Relaxed structures: GaB3N2P2

In GaB3N2P2, every P atom was replaced by As or Sb. Each began in the structure of GaB3N2P2, and the atoms and the lattice relaxed within its symmetry.

GaB3N2P2 (Cm), unstable to distortion according to a learned potential, relaxed in PBE+D3(BJ) (VASP):
{"group": "Cm", "cell": {"a": 15.625, "b": 2.514, "c": 5.131, "beta": 108.08}, "sites": [["B", "2a", 0.0093, 0.5, 0.635], ["B", "2a", 0.0464, 0, 0.0878], ["B", "2a", 0.2478, 0, 0.8482], ["Ga", "2a", 0.1772, 0.5, 0.241], ["N", "2a", 0.0215, 0, 0.7814], ["N", "2a", 0.2246, 0.5, 0.9372], ["P", "2a", 0.3089, 0, 0.5712], ["P", "2a", 0.4644, 0, 0.2316]]}

GaB3N2As2 (Cm), held on the lattice of GaB3N2P2, relaxed in PBE+D3(BJ) (VASP):
{"group": "Cm", "cell": {"a": 15.625, "b": 2.514, "c": 5.131, "beta": 108.07}, "sites": [["As", "2a", 0.3153, 0, 0.575], ["As", "2a", 0.4567, 0, 0.2172], ["B", "2a", 0.0107, 0.5, 0.6369], ["B", "2a", 0.0495, 0, 0.0838], ["B", "2a", 0.2462, 0, 0.8565], ["Ga", "2a", 0.1745, 0.5, 0.2439], ["N", "2a", 0.0248, 0, 0.7802], ["N", "2a", 0.2224, 0.5, 0.9398]]}
